Relaxed structures: Cr3NbTi2N6

One point defect at a time was put into Cr3NbTi2N6: N vacancy (site 6 of 6); Cr vacancy (site 2 of 3); N interstitial. The perfect cell has 48 atoms. Its lattice was held, and the atoms relaxed.

Cr3NbTi2N6 (P3m1), spin-polarized, relaxed in r2SCAN:
{"group": "P3m1", "cell": {"a": 2.999, "c": 14.551}, "sites": [["Cr", "1a", 0, 0, 0.3424], ["Cr", "1a", 0, 0, 0.8298], ["Cr", "1c", "2/3", "1/3", 0.6642], ["N", "1a", 0, 0, 0.0735], ["N", "1a", 0, 0, 0.5867], ["N", "1b", "1/3", "2/3", 0.2611], ["N", "1b", "1/3", "2/3", 0.7477], ["N", "1c", "2/3", "1/3", 0.42], ["N", "1c", "2/3", "1/3", 0.9098], ["Nb", "1c", "2/3", "1/3", 0.1653], ["Ti", "1b", "1/3", "2/3", 0.5043], ["Ti", "1b", "1/3", "2/3", 0.9952]]}

A neutral N vacancy (site 6 of 6) in Cr3NbTi2N6 (P3m1), 48-atom cell, spin-polarized, relaxed in r2SCAN:
{"group": "P3m1", "cell": {"a": 5.997, "c": 14.551}, "sites": [["Cr", "1a", 0, 0, 0.1697], ["Cr", "1a", 0, 0, 0.6592], ["Cr", "1c", "2/3", "1/3", 0.3355], ["Cr", "3d", 0.0005, 0.5002, 0.1694], ["Cr", "3d", 0.1667, 0.3334, 0.3356], ["Cr", "3d", 0.5002, 0.0005, 0.6577], ["N", "1a", 0, 0, 0.4132], ["N", "1b", "1/3", "2/3", 0.2514], ["N", "1b", "1/3", "2/3", 0.7409], ["N", "1c", "2/3", "1/3", 0.0892], ["N", "1c", "2/3", "1/3", 0.58], ["N", "3d", 0.1661, 0.3322, 0.0894], ["N", "3d", 0.1663, 0.3327, 0.5805], ["N", "3d", 0.3333, 0.1667, 0.2517], ["N", "3d", 0.336, 0.168, 0.7393], ["N", "3d", 0.5, 0, 0.4132], ["N", "3d", 0.5002, 0.0004, 0.926], ["Nb", "1c", "2/3", "1/3", 0.8361], ["Nb", "3d", 0.1644, 0.3289, 0.8341], ["Ti", "1b", "1/3", "2/3", 0.0019], ["Ti", "1b", "1/3", "2/3", 0.4959], ["Ti", "3d", 0.3332, 0.1666, 0.4961], ["Ti", "3d", 0.3414, 0.1707, 0.0075]]}

A neutral N vacancy (site 6 of 6) in Cr3NbTi2N6 (P3m1), 48-atom cell, spin-polarized, relaxed in PBEsol:
{"group": "P3m1", "cell": {"a": 5.956, "c": 14.199}, "sites": [["Cr", "1a", 0, 0, 0.1704], ["Cr", "1a", 0, 0, 0.661], ["Cr", "1c", "2/3", "1/3", 0.3371], ["Cr", "3d", 0.0004, 0.5002, 0.1702], ["Cr", "3d", 0.1668, 0.3337, 0.337], ["Cr", "3d", 0.5006, 0.0011, 0.6559], ["N", "1a", 0, 0, 0.4103], ["N", "1b", "1/3", "2/3", 0.2502], ["N", "1b", "1/3", "2/3", 0.7384], ["N", "1c", "2/3", "1/3", 0.0915], ["N", "1c", "2/3", "1/3", 0.58], ["N", "3d", 0.0001, 0.5001, 0.4106], ["N", "3d", 0.1658, 0.3317, 0.0924], ["N", "3d", 0.1659, 0.3318, 0.5807], ["N", "3d", 0.3339, 0.167, 0.2515], ["N", "3d", 0.3359, 0.1679, 0.7378], ["N", "3d", 0.5004, 0.0009, 0.9261], ["Nb", "1c", "2/3", "1/3", 0.833], ["Nb", "3d", 0.1676, 0.3353, 0.8314], ["Ti", "1b", "1/3", "2/3", 0.0086], ["Ti", "1b", "1/3", "2/3", 0.4945], ["Ti", "3d", 0.333, 0.1665, 0.4946], ["Ti", "3d", 0.3428, 0.1714, 0.0115]]}

A neutral Cr vacancy (site 2 of 3) in Cr3NbTi2N6 (P3m1), 48-atom cell, spin-polarized, relaxed in r2SCAN:
{"group": "P3m1", "cell": {"a": 5.997, "c": 14.551}, "sites": [["Cr", "1b", "1/3", "2/3", 0.1692], ["Cr", "1b", "1/3", "2/3", 0.6565], ["Cr", "3d", 0.0024, 0.5012, 0.3359], ["Cr", "3d", 0.3268, 0.1634, 0.1777], ["Cr", "3d", 0.3335, 0.1668, 0.6582], ["N", "1a", 0, 0, 0.0895], ["N", "1a", 0, 0, 0.5783], ["N", "1b", "1/3", "2/3", 0.4121], ["N", "1b", "1/3", "2/3", 0.9329], ["N", "1c", "2/3", "1/3", 0.2533], ["N", "1c", "2/3", "1/3", 0.7432], ["N", "3d", 0.0026, 0.5013, 0.5797], ["N", "3d", 0.1654, 0.3308, 0.7375], ["N", "3d", 0.1778, 0.3556, 0.2467], ["N", "3d", 0.3369, 0.1684, 0.9239], ["N", "3d", 0.3457, 0.1729, 0.418], ["N", "3d", 0.5034, 0.0068, 0.087], ["Nb", "1a", 0, 0, 0.8344], ["Nb", "3d", 0.0216, 0.5108, 0.8347], ["Ti", "1c", "2/3", "1/3", 0.0071], ["Ti", "1c", "2/3", "1/3", 0.4985], ["Ti", "3d", 0.1622, 0.3244, 0.49], ["Ti", "3d", 0.168, 0.336, 0.0068]]}

A neutral Cr vacancy (site 2 of 3) in Cr3NbTi2N6 (P3m1), 48-atom cell, spin-polarized, relaxed in PBEsol:
{"group": "P3m1", "cell": {"a": 5.956, "c": 14.199}, "sites": [["Cr", "1b", "1/3", "2/3", 0.1709], ["Cr", "1b", "1/3", "2/3", 0.6569], ["Cr", "3d", 0.0016, 0.5008, 0.3359], ["Cr", "3d", 0.3237, 0.1618, 0.1795], ["Cr", "3d", 0.3333, 0.1666, 0.6568], ["N", "1a", 0, 0, 0.095], ["N", "1a", 0, 0, 0.5781], ["N", "1b", "1/3", "2/3", 0.4084], ["N", "1b", "1/3", "2/3", 0.9262], ["N", "1c", "2/3", "1/3", 0.2511], ["N", "1c", "2/3", "1/3", 0.7366], ["N", "3d", 0.0039, 0.5019, 0.5798], ["N", "3d", 0.1661, 0.3322, 0.7368], ["N", "3d", 0.1753, 0.3507, 0.2488], ["N", "3d", 0.3327, 0.1663, 0.9258], ["N", "3d", 0.3444, 0.1722, 0.4131], ["N", "3d", 0.5026, 0.0051, 0.0927], ["Nb", "1a", 0, 0, 0.8319], ["Nb", "3d", 0.0008, 0.5004, 0.8318], ["Ti", "1c", "2/3", "1/3", 0.0096], ["Ti", "1c", "2/3", "1/3", 0.4986], ["Ti", "3d", 0.1631, 0.3263, 0.4888], ["Ti", "3d", 0.1671, 0.3342, 0.0103]]}

A neutral N interstitial in Cr3NbTi2N6 (P3m1), 48-atom cell, spin-polarized, relaxed in r2SCAN:
{"group": "P3m1", "cell": {"a": 5.997, "c": 14.551}, "sites": [["Cr", "1b", "1/3", "2/3", 0.3364], ["Cr", "1c", "2/3", "1/3", 0.1727], ["Cr", "1c", "2/3", "1/3", 0.653], ["Cr", "3d", 0.1666, 0.3333, 0.6526], ["Cr", "3d", 0.1667, 0.3335, 0.1735], ["Cr", "3d", 0.3333, 0.1666, 0.3367], ["N", "1a", 0, 0, 0.2537], ["N", "1a", 0, 0, 0.7241], ["N", "1a", 0, 0, 0.8834], ["N", "1b", "1/3", "2/3", 0.0974], ["N", "1b", "1/3", "2/3", 0.5764], ["N", "1c", "2/3", "1/3", 0.4124], ["N", "1c", "2/3", "1/3", 0.9176], ["N", "3d", 0.1669, 0.3337, 0.4118], ["N", "3d", 0.1895, 0.379, 0.9352], ["N", "3d", 0.3304, 0.1652, 0.0936], ["N", "3d", 0.3339, 0.1669, 0.5769], ["N", "3d", 0.501, 0.0021, 0.2535], ["N", "3d", 0.5029, 0.0058, 0.7369], ["Nb", "1b", "1/3", "2/3", 0.8313], ["Nb", "3d", 0.3309, 0.1654, 0.8282], ["Ti", "1a", 0, 0, 0.0119], ["Ti", "1a", 0, 0, 0.4934], ["Ti", "3d", 0.0014, 0.5007, 0.4933], ["Ti", "3d", 0.0075, 0.5038, 0.0132]]}

A neutral N interstitial in Cr3NbTi2N6 (P3m1), 48-atom cell, spin-polarized, relaxed in PBEsol:
{"group": "P3m1", "cell": {"a": 5.956, "c": 14.199}, "sites": [["Cr", "1a", 0, 0, 0.1721], ["Cr", "1a", 0, 0, 0.6509], ["Cr", "1c", "2/3", "1/3", 0.3348], ["Cr", "3d", 0.0008, 0.5004, 0.1722], ["Cr", "3d", 0.1666, 0.3332, 0.3358], ["Cr", "3d", 0.5009, 0.0019, 0.6513], ["N", "1a", 0, 0, 0.4102], ["N", "1a", 0, 0, 0.9199], ["N", "1b", "1/3", "2/3", 0.2543], ["N", "1b", "1/3", "2/3", 0.7229], ["N", "1b", "1/3", "2/3", 0.8845], ["N", "1c", "2/3", "1/3", 0.101], ["N", "1c", "2/3", "1/3", 0.5766], ["N", "3d", 0.1667, 0.3333, 0.5776], ["N", "3d", 0.1679, 0.3359, 0.0973], ["N", "3d", 0.3276, 0.1638, 0.7358], ["N", "3d", 0.3318, 0.1659, 0.2538], ["N", "3d", 0.5001, 0.0002, 0.4096], ["N", "3d", 0.5227, 0.0453, 0.9337], ["Nb", "1c", "2/3", "1/3", 0.8299], ["Nb", "3d", 0.1664, 0.3328, 0.8279], ["Ti", "1b", "1/3", "2/3", 0.0164], ["Ti", "1b", "1/3", "2/3", 0.4926], ["Ti", "3d", 0.3347, 0.1674, 0.4925], ["Ti", "3d", 0.3396, 0.1698, 0.0169]]}
